Relaxed structures: WPt2

A uniaxial stress strained WPt2 along [100]. Positive strain is tensile. The atoms and the rest of the lattice relaxed, so that the only stress is the imposed one.

WPt2 (Immm), relaxed in BLYP (VASP):
{"group": "Immm", "cell": {"a": 2.843, "b": 4.034, "c": 8.511}, "sites": [["Pt", "4i", 0, 0, 0.3376], ["W", "2a", 0, 0, 0]]}

WPt2 (Immm), -0.75% uniaxial strain along [100], relaxed in r2SCAN (our DFT code):
{"group": "Immm", "cell": {"a": 2.75, "b": 3.973, "c": 8.3}, "sites": [["Pt", "4i", 0, 0, 0.3368], ["W", "2a", 0, 0, 0]]}

WPt2 (Immm), -0.75% uniaxial strain along [100], relaxed in PBEsol (our DFT code):
{"group": "Immm", "cell": {"a": 2.738, "b": 3.955, "c": 8.265}, "sites": [["Pt", "4i", 0, 0, 0.3367], ["W", "2a", 0, 0, 0]]}

WPt2 (Immm), -0.75% uniaxial strain along [100], relaxed in r2SCAN+SOC (our DFT code):
{"group": "Immm", "cell": {"a": 2.75, "b": 3.97, "c": 8.294}, "sites": [["Pt", "4i", 0, 0, 0.3367], ["W", "2a", 0, 0, 0]]}

WPt2 (Immm), -0.75% uniaxial strain along [100], relaxed in SCAN+rVV10 (VASP):
{"group": "Immm", "cell": {"a": 2.713, "b": 3.942, "c": 8.209}, "sites": [["Pt", "4i", 0, 0, 0.3372], ["W", "2a", 0, 0, 0]]}

WPt2 (Immm), -0.75% uniaxial strain along [100], relaxed in HSE06 (our DFT code):
{"group": "Immm", "cell": {"a": 2.745, "b": 3.96, "c": 8.26}, "sites": [["Pt", "4i", 0, 0, 0.3368], ["W", "2a", 0, 0, 0]]}

WPt2 (Immm), -1.5% uniaxial strain along [100], relaxed in r2SCAN (our DFT code):
{"group": "Immm", "cell": {"a": 2.729, "b": 3.988, "c": 8.304}, "sites": [["Pt", "4i", 0, 0, 0.3369], ["W", "2a", 0, 0, 0]]}

WPt2 (Immm), -1.5% uniaxial strain along [100], relaxed in PBEsol (our DFT code):
{"group": "Immm", "cell": {"a": 2.717, "b": 3.969, "c": 8.268}, "sites": [["Pt", "4i", 0, 0, 0.3368], ["W", "2a", 0, 0, 0]]}

WPt2 (Immm), -1.5% uniaxial strain along [100], relaxed in r2SCAN+SOC (our DFT code):
{"group": "Immm", "cell": {"a": 2.73, "b": 3.984, "c": 8.298}, "sites": [["Pt", "4i", 0, 0, 0.3368], ["W", "2a", 0, 0, 0]]}

WPt2 (Immm), -1.5% uniaxial strain along [100], relaxed in SCAN+rVV10 (VASP):
{"group": "Immm", "cell": {"a": 2.692, "b": 3.953, "c": 8.214}, "sites": [["Pt", "4i", 0, 0, 0.3373], ["W", "2a", 0, 0, 0]]}

WPt2 (Immm), -1.5% uniaxial strain along [100], relaxed in HSE06 (our DFT code):
{"group": "Immm", "cell": {"a": 2.724, "b": 3.975, "c": 8.263}, "sites": [["Pt", "4i", 0, 0, 0.3369], ["W", "2a", 0, 0, 0]]}

WPt2 (Immm), -2.25% uniaxial strain along [100], relaxed in r2SCAN (our DFT code):
{"group": "Immm", "cell": {"a": 2.709, "b": 4.001, "c": 8.307}, "sites": [["Pt", "4i", 0, 0, 0.3369], ["W", "2a", 0, 0, 0]]}

WPt2 (Immm), -2.25% uniaxial strain along [100], relaxed in PBEsol (our DFT code):
{"group": "Immm", "cell": {"a": 2.697, "b": 3.982, "c": 8.272}, "sites": [["Pt", "4i", 0, 0, 0.3368], ["W", "2a", 0, 0, 0]]}

WPt2 (Immm), -2.25% uniaxial strain along [100], relaxed in BLYP (VASP):
{"group": "Immm", "cell": {"a": 2.779, "b": 4.081, "c": 8.525}, "sites": [["Pt", "4i", 0, 0, 0.3376], ["W", "2a", 0, 0, 0]]}

WPt2 (Immm), -2.25% uniaxial strain along [100], relaxed in r2SCAN+SOC (our DFT code):
{"group": "Immm", "cell": {"a": 2.709, "b": 3.998, "c": 8.302}, "sites": [["Pt", "4i", 0, 0, 0.3368], ["W", "2a", 0, 0, 0]]}

WPt2 (Immm), -2.25% uniaxial strain along [100], relaxed in SCAN+rVV10 (VASP):
{"group": "Immm", "cell": {"a": 2.672, "b": 3.966, "c": 8.218}, "sites": [["Pt", "4i", 0, 0, 0.3373], ["W", "2a", 0, 0, 0]]}

WPt2 (Immm), -2.25% uniaxial strain along [100], relaxed in HSE06 (our DFT code):
{"group": "Immm", "cell": {"a": 2.703, "b": 3.99, "c": 8.265}, "sites": [["Pt", "4i", 0, 0, 0.3369], ["W", "2a", 0, 0, 0]]}

WPt2 (Immm), -2.25% uniaxial strain along [100], other dimensions held, relaxed in r2SCAN (our DFT code):
{"group": "Immm", "cell": {"a": 2.709, "b": 3.957, "c": 8.298}, "sites": [["Pt", "4i", 0, 0, 0.3369], ["W", "2a", 0, 0, 0]]}

WPt2 (Immm), -2.25% uniaxial strain along [100], other dimensions held, relaxed in PBEsol (our DFT code):
{"group": "Immm", "cell": {"a": 2.697, "b": 3.94, "c": 8.261}, "sites": [["Pt", "4i", 0, 0, 0.3368], ["W", "2a", 0, 0, 0]]}

WPt2 (Immm), -2.25% uniaxial strain along [100], other dimensions held, relaxed in r2SCAN+SOC (our DFT code):
{"group": "Immm", "cell": {"a": 2.709, "b": 3.955, "c": 8.29}, "sites": [["Pt", "4i", 0, 0, 0.3368], ["W", "2a", 0, 0, 0]]}

WPt2 (Immm), -2.25% uniaxial strain along [100], other dimensions held, relaxed in SCAN+rVV10 (VASP):
{"group": "Immm", "cell": {"a": 2.672, "b": 3.928, "c": 8.205}, "sites": [["Pt", "4i", 0, 0, 0.3373], ["W", "2a", 0, 0, 0]]}

WPt2 (Immm), -2.25% uniaxial strain along [100], other dimensions held, relaxed in HSE06 (our DFT code):
{"group": "Immm", "cell": {"a": 2.703, "b": 3.946, "c": 8.255}, "sites": [["Pt", "4i", 0, 0, 0.337], ["W", "2a", 0, 0, 0]]}
